Tetragonal LaB12Ge from first principles

This crystal was modelled from BaB12Si (P4/mmm; itself made from BaB6 by substitution) by replacing Ba by La, then replacing Si by Ge.

Structure relaxed by PBEsol in the program VASP. Relaxed separately: the machine-learned potential MACE-MPA-0.

Computing times, on virtual CPUs of a shared server
Method | k-points | One run
PBEsol (VASP) | 7×7×4 | 2.7 min on 1 CPU
MACE-MPA-0 | n/a | under 1 s on 1 CPU
One run is the wall time to compute the 14-atom cell from scratch, at fixed geometry with those k-points, plus any analysis of its bands, orbitals and charges, which differs between methods.

A machine-learned potential finds that this structure, once disturbed, distorts and gains at least 50 meV per atom. The density of states is a broadened average over interpolated bands, and can be 20% or more from the value at the Fermi level itself.

data_LaB12Ge
_symmetry_space_group_name_H-M 'P4/mmm'
_symmetry_Int_Tables_number 123
_cell_length_a 4.127
_cell_length_b 4.127
_cell_length_c 8.268
_cell_angle_alpha 90
_cell_angle_beta 90
_cell_angle_gamma 90
loop_
_atom_site_label
_atom_site_fract_x
_atom_site_fract_y
_atom_site_fract_z
B1 0.5 0.5 0.0997
B2 0.2001 0.5 0.2494
B3 0.5 0.5 0.3998
Ge1 0 0 0
La1 0 0 0.5

Property | PBEsol | MACE-MPA-0
Formation energy (eV/atom) | −0.097 | −0.126
Volume per atom (Å³) | 10.06 | 10.28
Bulk modulus (GPa) | n/a | 190
Density of states within 0.4 eV of E_F (states/eV per atom) | 0.13 | n/a

It has no band gap in PBEsol.

At 0 K, MACE-MPA-0 finds it unstable, with imaginary vibration at the zone centre (down to 151i cm⁻¹).